Relaxed structures: HfSe2

The amount of P in HfSe2 was varied, by putting it in place of one Se atom in cells of 27, 12 and 6 atoms. In each cell the atoms and the lattice relaxed.

P substituting for Se in HfSe2 (P-3m1), 5.56% P, relaxed in PBE+D3(BJ):
{"group": "R3m", "cell": {"a": 11.117, "c": 18.223}, "sites": [["Hf", "9b", 0.2151, 0.1076, 0.4416], ["Hf", "9b", 0.2216, 0.1108, 0.1122], ["Hf", "9b", 0.2218, 0.4436, 0.4441], ["P", "3a", 0, 0, 0.3621], ["Se", "3a", 0, 0, 0.0243], ["Se", "3a", 0, 0, 0.6904], ["Se", "9b", 0.1093, 0.5547, 0.1986], ["Se", "9b", 0.1096, 0.5548, 0.8653], ["Se", "9b", 0.1109, 0.2218, 0.8652], ["Se", "18c", 0.0001, 0.3343, 0.357]]}

P substituting for Se in HfSe2 (P-3m1), 25% P, relaxed in PBE+D3(BJ):
6
Lattice="3.6709 0 0 -1.8355 3.1791 0 0 0 11.7238" pbc="T T T"
Hf 0 0 0.057
Se 0 2.119 1.668
P 1.835 1.06 4.287
Hf 0 0 5.749
Se 0 2.119 7.379
Se 1.835 1.06 10.169
